ZrTi3Se8 (Cm)

This crystal was modelled from ZrSe2 (P21/m) by replacing 75% of the Zr by Ti in an ordered pattern.

The geometry is from PBEsol (our DFT code, 420 eV cutoff) under symmetry constraints. Single-point runs followed with the hybrid HSE06 (VASP) and mTASK (VASP).

Computing times, on virtual CPUs of a shared Intel Xeon server
Method | k-points | One run
PBEsol (our DFT code) | 5×5×5 | 2.1 min on 1 CPU
mTASK (VASP) | 5×5×5 | not given
HSE06 (VASP) | 3×3×3 | not given
One run is the wall time to compute the 12-atom cell from scratch, at fixed geometry with those k-points, plus any analysis of its bands, orbitals and charges, which differs between methods.

mTASK is a more strongly nonlocal form of the meta-GGA TASK, made for the gaps of low-dimensional materials.

Monoclinic, Cm (No. 8), with a = 10.357 Å, b = 7.458 Å, c = 7.094 Å, β = 116.2°
Se 4b (0.0239, 0.240, 0.575), 2a (0.7355, 0, 0.434), 2a (0.2288, 0, 0.432), 4b (0.2665, 0.262, 0.058), 2a (0.9794, 0, 0.940), 2a (0.4758, 0, 0.924)
Ti 4b (0.3043, 0.252, 0.726), 2a (0.9468, 0, 0.276)
Zr 2a (0.4441, 0, 0.275)

Property | Method and value
Band gap (eV) | PBEsol gives 0.04, HSE06 gives 0.85, mTASK gives 0.81
Formation energy (eV/atom) | PBEsol gives −1.091
Volume per atom (Å³) | PBEsol gives 20.48
Bulk modulus (GPa) | PBEsol gives 71
Shear modulus (GPa) | PBEsol gives 30
Debye temperature from elasticity (K) | PBEsol gives 276

r2SCAN in our DFT code has no result, as it relaxes the crystal to another structure. The hybrid HSE06 in our DFT code has no result, as its relaxation didn't settle in 14 steps.

At 0 K, PBEsol finds no imaginary vibration at the zone centre.